Relaxed structures: CuTe

Sheets with different numbers of (001) layers were taken from layered CuTe, stacked as in the bulk. Each sheet stands free in vacuum, and its atoms and in-plane lattice relaxed.

A sheet of CuTe (Pmmn), 1 layer, relaxed in PBE+D3(BJ) (VASP):
4
Lattice="3.1812 0 0 0 3.9543 0 0 0 16.8992" pbc="T T F"
Te 0 0 6.501
Cu 0 1.977 8.175
Cu 1.591 0 8.724
Te 1.591 1.977 10.398

A sheet of CuTe (Pmmn), 3 layers, relaxed in PBE+D3(BJ) (VASP):
12
Lattice="3.1508 0 0 0 3.9824 0 0 0 30.5034" pbc="T T F"
Te 0 0 6.495
Cu 0 1.991 8.16
Cu 1.575 0 8.74
Te 1.575 1.991 10.393
Te 0 0 13.305
Cu 0 1.991 14.959
Cu 1.575 0 15.544
Te 1.575 1.991 17.198
Te 0 0 20.111
Cu 0 1.991 21.764
Cu 1.575 0 22.343
Te 1.575 1.991 24.009
